Relaxed structures: Ga7Te10

In Ga7Te10, one Te atom in 20 (site 3 of 5) was replaced by Li or Pt. All runs used one cell of 34 atoms, in which the atoms and the lattice relaxed.

Li substituting for Te (site 3 of 5) in Ga7Te10 (R32), 1 in 20, relaxed in r2SCAN:
{"group": "C2", "cell": {"a": 14.633, "b": 14.704, "c": 10.321, "beta": 90.48}, "sites": [["Ga", "4c", 0.0347, 0.2008, 0.6253], ["Ga", "4c", 0.0442, 0.7099, 0.154], ["Ga", "4c", 0.0686, 0.9954, 0.0717], ["Ga", "4c", 0.1325, 0.5178, 0.9244], ["Ga", "4c", 0.21, 0.1221, 0.39], ["Ga", "4c", 0.2339, 0.0834, 0.7576], ["Ga", "4c", 0.2362, 0.8364, 0.3407], ["Li", "2b", 0, 0.4886, 0.5], ["Te", "2a", 0, 0.4156, 0], ["Te", "4c", 0.0647, 0.8708, 0.2628], ["Te", "4c", 0.0979, 0.1528, 0.1921], ["Te", "4c", 0.0992, 0.5929, 0.3225], ["Te", "4c", 0.1214, 0.0336, 0.5718], ["Te", "4c", 0.1287, 0.6982, 0.9267], ["Te", "4c", 0.166, 0.493, 0.6712], ["Te", "4c", 0.1671, 0.2427, 0.8258], ["Te", "4c", 0.2227, 0.9577, 0.9407], ["Te", "4c", 0.2388, 0.7904, 0.5826]]}

Li substituting for Te (site 3 of 5) in Ga7Te10 (R32), 1 in 20, relaxed in PBEsol:
{"group": "C2", "cell": {"a": 14.369, "b": 14.304, "c": 10.098, "beta": 90.44}, "sites": [["Ga", "4c", 0.0365, 0.7897, 0.3718], ["Ga", "4c", 0.0398, 0.2925, 0.8407], ["Ga", "4c", 0.0681, 0.0032, 0.9274], ["Ga", "4c", 0.1337, 0.4856, 0.0716], ["Ga", "4c", 0.2104, 0.874, 0.6134], ["Ga", "4c", 0.2304, 0.1619, 0.6585], ["Ga", "4c", 0.2372, 0.9198, 0.2463], ["Li", "2b", 0, 0.5458, 0.5], ["Te", "2a", 0, 0.5939, 0], ["Te", "4c", 0.0566, 0.1265, 0.7288], ["Te", "4c", 0.095, 0.4069, 0.659], ["Te", "4c", 0.0999, 0.839, 0.8151], ["Te", "4c", 0.1162, 0.9643, 0.4297], ["Te", "4c", 0.1336, 0.3012, 0.0688], ["Te", "4c", 0.1644, 0.5068, 0.33], ["Te", "4c", 0.1706, 0.7567, 0.168], ["Te", "4c", 0.2223, 0.0512, 0.0626], ["Te", "4c", 0.24, 0.2011, 0.4097]]}

Li substituting for Te (site 3 of 5) in Ga7Te10 (R32), 1 in 20, relaxed in HSE06:
{"group": "C2", "cell": {"a": 14.654, "b": 14.77, "c": 10.351, "beta": 90.84}, "sites": [["Ga", "4c", 0.0338, 0.1967, 0.6256], ["Ga", "4c", 0.046, 0.7116, 0.1529], ["Ga", "4c", 0.0696, 0.9957, 0.0717], ["Ga", "4c", 0.1314, 0.5198, 0.9226], ["Ga", "4c", 0.2101, 0.1198, 0.393], ["Ga", "4c", 0.2322, 0.0834, 0.7587], ["Ga", "4c", 0.2395, 0.8355, 0.3392], ["Li", "2b", 0, 0.5008, 0.5], ["Te", "2a", 0, 0.4182, 0], ["Te", "4c", 0.0681, 0.8712, 0.2616], ["Te", "4c", 0.0998, 0.1512, 0.1932], ["Te", "4c", 0.1009, 0.5933, 0.3181], ["Te", "4c", 0.1224, 0.0299, 0.5718], ["Te", "4c", 0.1275, 0.6994, 0.925], ["Te", "4c", 0.1646, 0.4931, 0.6703], ["Te", "4c", 0.1653, 0.242, 0.8266], ["Te", "4c", 0.2236, 0.9597, 0.9428], ["Te", "4c", 0.2419, 0.7881, 0.5794]]}

Pt substituting for Te (site 3 of 5) in Ga7Te10 (R32), 1 in 20, relaxed in r2SCAN:
34
Lattice="7.3671 4.1723 6.0121 -7.3491 4.2453 5.938 0.0728 -8.4498 5.9978" pbc="T T T"
Ga -0.048 -0.079 1.285
Te -0.637 -3.787 4.935
Ga -1.893 -1.46 4.939
Ga 2.228 -0.812 4.909
Te -3.032 2.543 4.904
Ga -0.379 2.471 4.859
Te 3.749 1.337 5.037
Te -0.01 0.095 6.039
Te 2.937 -2.918 6.309
Ga -1.334 -4.333 7.446
Ga -3.147 3.315 7.465
Ga 4.539 0.866 7.624
Pt 3.435 -1.141 8.229
Te 0.486 -6.081 8.3
Te -5.538 2.585 8.352
Te 4.971 3.373 8.401
Te -1.31 -2.255 8.95
Te -1.424 2.236 9.025
Te 0.55 6.015 9.582
Te -5.493 -2.535 9.682
Te 5.116 -3.537 9.834
Ga 4.448 -0.906 10.37
Ga -3.082 -3.267 10.497
Ga -1.289 4.33 10.496
Te 3.051 3.019 11.816
Te 1.191 -4.171 11.934
Te -0.053 0.077 12.026
Te 3.66 -1.274 12.929
Te -0.443 3.9 12.979
Te -2.947 -2.504 13.061
Ga -0.295 -2.37 13.064
Ga 2.234 0.94 13.125
Ga -1.9 1.675 13.306
Ga 0.11 -0.086 16.751

Pt substituting for Te (site 3 of 5) in Ga7Te10 (R32), 1 in 20, relaxed in PBEsol:
34
Lattice="7.204 4.1026 5.8771 -7.2158 4.1591 5.8513 0.0437 -8.2752 5.8736" pbc="T T T"
Ga -0.036 -0.083 1.29
Te -0.659 -3.724 4.76
Ga -0.349 2.425 4.789
Te -2.998 2.468 4.766
Ga -1.884 -1.388 4.88
Ga 2.189 -0.83 4.872
Te 3.667 1.357 4.86
Te -0.002 0.098 6.041
Te 2.791 -3.033 6.167
Ga -1.317 -4.24 7.287
Ga -3.115 3.199 7.34
Ga 4.412 0.94 7.463
Pt 3.268 -1.102 7.89
Te 0.548 -5.934 8.14
Te -5.476 2.43 8.249
Te 4.792 3.438 8.235
Te -1.27 -2.141 8.772
Te -1.374 2.113 8.882
Te 0.631 5.896 9.419
Te -5.461 -2.386 9.528
Te 4.915 -3.525 9.626
Ga 4.238 -0.898 10.073
Ga -3.056 -3.161 10.3
Ga -1.239 4.24 10.312
Te 2.905 3.093 11.601
Te 1.228 -4.069 11.712
Te -0.116 0.094 11.712
Te 3.506 -1.243 12.66
Ga -0.307 -2.314 12.822
Te -0.433 3.847 12.812
Te -2.951 -2.439 12.875
Ga 2.116 0.989 12.869
Ga -1.924 1.619 13.041
Ga 0.057 -0.066 16.443

Pt substituting for Te (site 3 of 5) in Ga7Te10 (R32), 1 in 20, relaxed in HSE06:
34
Lattice="7.3805 4.1819 6.0141 -7.3739 4.2657 5.9466 0.0763 -8.4728 5.998" pbc="T T T"
Ga -0.058 -0.072 1.292
Ga 2.239 -0.791 4.923
Ga -0.404 2.483 4.883
Te -3.055 2.552 4.926
Te -0.618 -3.792 4.954
Ga -1.885 -1.471 4.965
Te 3.771 1.346 5.062
Te -0.011 0.101 6.05
Te 2.969 -2.9 6.304
Ga -1.346 -4.355 7.456
Ga -3.173 3.339 7.483
Ga 4.573 0.853 7.645
Pt 3.449 -1.152 8.233
Te 0.46 -6.102 8.324
Te -5.565 2.631 8.377
Te 4.997 3.354 8.425
Te -1.336 -2.276 8.954
Te -1.444 2.263 9.034
Te 0.518 6.05 9.579
Te -5.511 -2.561 9.667
Te 5.133 -3.521 9.806
Ga 4.487 -0.887 10.362
Ga -3.107 -3.288 10.5
Ga -1.304 4.356 10.505
Te 3.062 3.013 11.813
Te 1.17 -4.175 11.942
Te -0.056 0.074 12.022
Te 3.67 -1.278 12.907
Te -0.441 3.905 12.98
Te -2.968 -2.509 13.058
Ga -0.317 -2.372 13.061
Ga 2.239 0.934 13.114
Ga -1.888 1.681 13.284
Ga 0.087 -0.074 16.747
